Computed properties of Ba4Ga3Pb (Pmm2)

This crystal was modelled from Ba4Ga3Ge (Pmm2) by replacing Ge by Pb.

Method
VASP relaxed the cell in r2SCAN, with PBE PAW potentials (Ga_d, Ba_sv_GW, Pb_d), a 520 eV cutoff, Gaussian smearing of 0.1 eV. That geometry also served for LDA (GPAW). A copy was also relaxed with PBEsol (VASP) and the machine-learned potential MACE-MPA-0.

Computing times, on virtual CPUs of a shared Intel Xeon server
Method | k-points | One run
r2SCAN (VASP) | 9×8×3 | not given
r2SCAN (GPAW) | 9×8×3 | 3.8 min on 8 CPUs
PBEsol (VASP) | 9×8×3 | not given
LDA (GPAW) | 9×8×3 | 5 min on 2 CPUs
MS-B86bl (VASP) | 9×8×3 | not given
MACE-MPA-0 | n/a | under 1 s on 1 CPU
One run is the wall time to compute the 8-atom cell from scratch, at fixed geometry with those k-points, plus any analysis of its bands, orbitals and charges, which differs between methods.

The density of states is a broadened average over interpolated bands, and can be 20% or more from the value at the Fermi level itself.

Properties
Formation energy (eV/atom): r2SCAN gives −0.529, PBEsol gives −0.432, MACE-MPA-0 gives −0.424
Volume per atom (Å³): r2SCAN gives 37.22, PBEsol gives 35.32, MACE-MPA-0 gives 37.56
Bulk modulus (GPa): MACE-MPA-0 gives 22
Density of states at E_F (states/eV per atom): r2SCAN gives 0.96, PBEsol gives 1.06, LDA gives 1.06

It has no band gap in r2SCAN, and the states at the Fermi level are mainly Ga p and Ba d.

Stability
At 0 K, MACE-MPA-0 finds no imaginary vibration in a supercell of 32 atoms.

Structure
The crystal is orthorhombic (Pmm2). Its primitive cell in fractional coordinates:
a, b, c = 4.604, 5.151, 12.556 Å; α, β, γ = 90°, 90°, 90°
Ga 0 0 0.6888
Ga 0 0.5 0.2119
Ga 0.5 0 0.5868
Pb 0.5 0.5 0.0719
Ba 0 0 0.9966
Ba 0 0.5 0.4993
Ba 0.5 0 0.2833
Ba 0.5 0.5 0.774